Crystal record: Pb3Cd5S8 (P3m1)

The starting structure is that of CdS (P6_3mc), with 3/8 of the Cd replaced by Pb in one ordered arrangement.

r2SCAN: meta-GGA DFT (VASP), gave the structure
HSE06: hybrid DFT (VASP), at the r2SCAN geometry
PBEsol: plane-wave DFT (VASP), relaxed for itself

Computing times, on virtual CPUs of a shared Intel Xeon server
Method | k-points | One run
r2SCAN (VASP) | 10×10×1 | not given
r2SCAN (GPAW) | 10×10×1 | 23 min on 8 CPUs
PBEsol (VASP) | 10×10×1 | not given
TASK (VASP) | 10×10×1 | not given
HSE06 (VASP) | 5×5×1 | not given
One run is the wall time to compute the 16-atom cell from scratch, at fixed geometry with those k-points, plus any analysis of its bands, orbitals and charges, which differs between methods.

A machine-learned potential finds that this structure, once disturbed, distorts and gains at least 38 meV per atom. Spin-orbit coupling is left out of the properties listed below, though the crystal holds Pb. The formation energy's elemental references include the S8 molecule.

The crystal is trigonal, P3m1 (No. 156), with a = 4.208 Å, c = 29.983 Å. Its sites are S 1b (1/3, 2/3, 0.2168), 1a (0, 0, 0.1055), 1b (1/3, 2/3, 0.4397), 1a (0, 0, 0.3283), 1b (1/3, 2/3, 0.7328), 1a (0, 0, 0.5851), 1b (1/3, 2/3, 0.9928), 1a (0, 0, 0.8455); Cd 1b (1/3, 2/3, 0.1300), 1a (0, 0, 0.0190), 1b (1/3, 2/3, 0.3528), 1a (0, 0, 0.2415), 1a (0, 0, 0.7590); Pb 1b (1/3, 2/3, 0.6308), 1a (0, 0, 0.4842), 1b (1/3, 2/3, 0.8902).

Property | Method and value
Band gap (eV) | r2SCAN gives 1.48, HSE06 gives 1.93, PBEsol gives 1.09
Formation energy (eV/atom) | r2SCAN gives −0.652, PBEsol gives −0.489
Volume per atom (Å³) | r2SCAN gives 28.74, PBEsol gives 27.95

In r2SCAN the gap is indirect; the valence edge is mainly S p; the conduction edge is mainly Pb p and S p.

At 0 K, the machine-learned potential PET-OMat-S finds a vibration that is very soft or unstable.